Relaxed structures: TaS2

In TaS2, every Ta atom was replaced by V or Nb. Each began in the structure of TaS2, and the atoms and the lattice relaxed within its symmetry.

TaS2 (P63/mmc), relaxed in LDA (SIESTA):
{"group": "P6_3/mmc", "cell": {"a": 3.269, "c": 11.465}, "sites": [["S", "4f", "1/3", "2/3", 0.1144], ["Ta", "2b", 0, 0, 0.25]]}

VS2 (P63/mmc), spin-polarized, relaxed in PBE+D3(BJ) (VASP):
{"group": "P6_3/mmc", "cell": {"a": 3.142, "c": 11.176}, "sites": [["S", "4f", "1/3", "2/3", 0.1183], ["V", "2b", 0, 0, 0.25]]}

VS2 (P63/mmc), spin-polarized, relaxed in LDA (SIESTA) (doubtful):
{"group": "P6_3/mmc", "cell": {"a": 3.116, "c": 10.968}, "sites": [["S", "4f", "1/3", "2/3", 0.1161], ["V", "2b", 0, 0, 0.25]]}

VS2 (P63/mmc), held on the lattice of TaS2, spin-polarized, relaxed in PBE+D3(BJ) (VASP):
{"group": "P6_3/mmc", "cell": {"a": 3.3, "c": 11.739}, "sites": [["S", "4f", "1/3", "2/3", 0.1266], ["V", "2b", 0, 0, 0.25]]}

VS2 (P63/mmc), held on the lattice of TaS2, spin-polarized, relaxed in LDA (SIESTA) (doubtful):
{"group": "P6_3/mmc", "cell": {"a": 3.269, "c": 11.465}, "sites": [["S", "4f", "1/3", "2/3", 0.1249], ["V", "2b", 0, 0, 0.25]]}
